Crystal record: Sc2GaC2 (I4/mmm)

This crystal was derived from Sc2BC2 (I4/mmm) by replacing B by Ga.

Method
We optimised the atoms and lattice with plane-wave r2SCAN in our DFT code, keeping the symmetry. For comparison we relaxed it with PBEsol (our DFT code).

Computing times, on virtual CPUs of a shared Intel Xeon (Granite Rapids) server
Method | k-points | One run
r2SCAN (our DFT code) | 12×12×12 | 90 s on 1 CPU
r2SCAN (VASP) | 12×12×12 | not given
PBEsol (our DFT code) | 12×12×12 | 35 s on 1 CPU
r2SCAN+rVV10 (our DFT code) | 12×12×12 | 60 s on 1 CPU
One run is the wall time to compute the 5-atom cell from scratch, at fixed geometry with those k-points, plus any analysis of its bands, orbitals and charges, which differs between methods.

The formation energy's elemental references include diamond-cubic C. The plasma energy is the unscreened one, from the bands' slopes on the Fermi surface, which was sampled on a fine grid of its own, and not on the k-mesh. It is not the plasmon's energy, which is shifted by transitions between bands. Among metals that have been measured, Drude fits to optical data mostly come within 10% of such values for simple and noble metals. They are up to about 40% lower for transition metals and their compounds, and lower still for strongly correlated ones. The mean over directions is a root mean square. The product ρλ of resistivity and mean free path follows from the Fermi surface alone, which was sampled on a fine grid of its own, and not on the k-mesh. It assumes one mean free path λ for all electrons, and gives neither ρ nor λ by itself. The smaller it is, the less resistivity a thin film's or wire's surfaces add. As a guide to real films it is rough: among metals that have been measured, fits to resistivity against thickness match it for some, and are larger for most, at times tenfold. The mean over directions is a harmonic one.

Structure
The crystal is tetragonal (I4/mmm). Its primitive cell in POSCAR format:
Sc2GaC2
1.0
-3.3453 0 0
0 3.3453 0
1.6727 -1.6727 -6.1405
Ga C Sc
1 2 2
Direct
0 0 0
0.1556 0.1556 0.3112
0.8444 0.8444 0.6888
0.3373 0.3373 0.6745
0.6627 0.6627 0.3255

Properties
Property | r2SCAN | PBEsol
Formation energy (eV/atom) | −0.545 | −0.427
Volume per atom (Å³) | 13.74 | 13.40
Drude plasma energy (mean over directions), in eV | 4.17 | 4.27
Resistivity times mean free path, ρλ (mean over directions), in 10⁻¹⁶ Ω m² | 14.9 | 13.9

It has no band gap in r2SCAN, and the states at the Fermi level are mainly Sc d and C p.

Stability
At 0 K, the machine-learned potential PET-OMAD-S finds no imaginary vibration in a supercell of 20 atoms.